Relaxed structures: MgCN2

In MgCN2, a fraction x of the Mg atoms was replaced by Cd. Every composition used one cell of 12 atoms with 3 of these sites, and the atoms and the lattice relaxed.

Mg2CdC3N6 (C2/m), relaxed in r2SCAN (VASP):
{"group": "C2/m", "cell": {"a": 5.807, "b": 10.062, "c": 5.126, "beta": 111.66}, "sites": [["C", "2d", 0, 0.5, 0.5], ["C", "4h", 0, 0.1761, 0.5], ["Cd", "2a", 0, 0, 0], ["Mg", "4g", 0, 0.3338, 0], ["N", "4i", 0.0654, 0.5, 0.7567], ["N", "8j", 0.0992, 0.1776, 0.757]]}

Mg2CdC3N6 (C2/m), relaxed in LDA (SIESTA):
{"group": "C2/m", "cell": {"a": 5.698, "b": 9.889, "c": 5.053, "beta": 109.2}, "sites": [["C", "2d", 0, 0.5, 0.5], ["C", "4h", 0, 0.1753, 0.5], ["Cd", "2a", 0, 0, 0], ["Mg", "4g", 0, 0.3335, 0], ["N", "4i", 0.0793, 0.5, 0.761], ["N", "8j", 0.1077, 0.1763, 0.7582]]}

MgCd2C3N6 (C2/m), relaxed in r2SCAN (VASP):
{"group": "C2/m", "cell": {"a": 5.983, "b": 10.363, "c": 5.202, "beta": 112.32}, "sites": [["C", "2d", 0, 0.5, 0.5], ["C", "4h", 0, 0.1571, 0.5], ["Cd", "4g", 0, 0.3332, 0], ["Mg", "2a", 0, 0, 0], ["N", "4i", 0.1079, 0.5, 0.7537], ["N", "8j", 0.075, 0.1558, 0.7551]]}

MgCd2C3N6 (C2/m), relaxed in LDA (SIESTA):
{"group": "C2/m", "cell": {"a": 5.849, "b": 10.13, "c": 5.18, "beta": 111.46}, "sites": [["C", "2d", 0, 0.5, 0.5], ["C", "4h", 0, 0.1583, 0.5], ["Cd", "4g", 0, 0.3333, 0], ["Mg", "2a", 0, 0, 0], ["N", "4i", 0.1078, 0.5, 0.7571], ["N", "8j", 0.0793, 0.1573, 0.7588]]}
